Relaxed structures: Hf3S3Se2Te

In Hf3S3Se2Te, every Hf atom was replaced by Ti or Sn. Each began in the structure of Hf3S3Se2Te, and the atoms and the lattice relaxed within its symmetry.

Hf3S3Se2Te (P3m1), relaxed in r2SCAN+D3(BJ) (VASP):
{"group": "P3m1", "cell": {"a": 3.712, "c": 18.457}, "sites": [["Hf", "1b", "1/3", "2/3", 0.0217], ["Hf", "1b", "1/3", "2/3", 0.3316], ["Hf", "1b", "1/3", "2/3", 0.6573], ["S", "1a", 0, 0, 0.2561], ["S", "1c", "2/3", "1/3", 0.093], ["S", "1c", "2/3", "1/3", 0.407], ["Se", "1a", 0, 0, 0.5725], ["Se", "1c", "2/3", "1/3", 0.7425], ["Te", "1a", 0, 0, 0.9184]]}

Hf3S3Se2Te (P3m1), relaxed in rev-vdW-DF2 (VASP):
{"group": "P3m1", "cell": {"a": 3.697, "c": 18.358}, "sites": [["Hf", "1b", "1/3", "2/3", 0.0216], ["Hf", "1b", "1/3", "2/3", 0.3318], ["Hf", "1b", "1/3", "2/3", 0.6574], ["S", "1a", 0, 0, 0.2545], ["S", "1c", "2/3", "1/3", 0.0946], ["S", "1c", "2/3", "1/3", 0.4089], ["Se", "1a", 0, 0, 0.5706], ["Se", "1c", "2/3", "1/3", 0.7448], ["Te", "1a", 0, 0, 0.9158]]}

Ti3S3Se2Te (P3m1), relaxed in rev-vdW-DF2 (VASP):
{"group": "P3m1", "cell": {"a": 3.485, "c": 18.004}, "sites": [["S", "1a", 0, 0, 0.2543], ["S", "1c", "2/3", "1/3", 0.0971], ["S", "1c", "2/3", "1/3", 0.4086], ["Se", "1a", 0, 0, 0.5677], ["Se", "1c", "2/3", "1/3", 0.7414], ["Te", "1a", 0, 0, 0.9189], ["Ti", "1b", "1/3", "2/3", 0.0262], ["Ti", "1b", "1/3", "2/3", 0.3316], ["Ti", "1b", "1/3", "2/3", 0.6542]]}

Sn3S3Se2Te (P3m1), relaxed in r2SCAN+D3(BJ) (VASP):
{"group": "P3m1", "cell": {"a": 3.779, "c": 18.573}, "sites": [["S", "1a", 0, 0, 0.2549], ["S", "1c", "2/3", "1/3", 0.0978], ["S", "1c", "2/3", "1/3", 0.408], ["Se", "1a", 0, 0, 0.5706], ["Se", "1c", "2/3", "1/3", 0.742], ["Sn", "1b", "1/3", "2/3", 0.0209], ["Sn", "1b", "1/3", "2/3", 0.3313], ["Sn", "1b", "1/3", "2/3", 0.6559], ["Te", "1a", 0, 0, 0.9186]]}

Sn3S3Se2Te (P3m1), relaxed in rev-vdW-DF2 (VASP):
{"group": "P3m1", "cell": {"a": 3.805, "c": 18.312}, "sites": [["S", "1a", 0, 0, 0.2526], ["S", "1c", "2/3", "1/3", 0.1009], ["S", "1c", "2/3", "1/3", 0.4107], ["Se", "1a", 0, 0, 0.5674], ["Se", "1c", "2/3", "1/3", 0.7448], ["Sn", "1b", "1/3", "2/3", 0.0217], ["Sn", "1b", "1/3", "2/3", 0.3315], ["Sn", "1b", "1/3", "2/3", 0.6555], ["Te", "1a", 0, 0, 0.915]]}

Ti3S3Se2Te (P3m1), held on the lattice of Hf3S3Se2Te, relaxed in r2SCAN+D3(BJ) (VASP):
{"group": "P3m1", "cell": {"a": 3.712, "c": 18.448}, "sites": [["S", "1a", 0, 0, 0.2622], ["S", "1c", "2/3", "1/3", 0.0879], ["S", "1c", "2/3", "1/3", 0.4012], ["Se", "1a", 0, 0, 0.5759], ["Se", "1c", "2/3", "1/3", 0.734], ["Te", "1a", 0, 0, 0.9262], ["Ti", "1b", "1/3", "2/3", 0.026], ["Ti", "1b", "1/3", "2/3", 0.3318], ["Ti", "1b", "1/3", "2/3", 0.6547]]}

Ti3S3Se2Te (P3m1), held on the lattice of Hf3S3Se2Te, relaxed in rev-vdW-DF2 (VASP):
{"group": "P3m1", "cell": {"a": 3.697, "c": 18.356}, "sites": [["S", "1a", 0, 0, 0.2614], ["S", "1c", "2/3", "1/3", 0.0884], ["S", "1c", "2/3", "1/3", 0.4032], ["Se", "1a", 0, 0, 0.5741], ["Se", "1c", "2/3", "1/3", 0.736], ["Te", "1a", 0, 0, 0.9239], ["Ti", "1b", "1/3", "2/3", 0.0258], ["Ti", "1b", "1/3", "2/3", 0.3324], ["Ti", "1b", "1/3", "2/3", 0.6547]]}
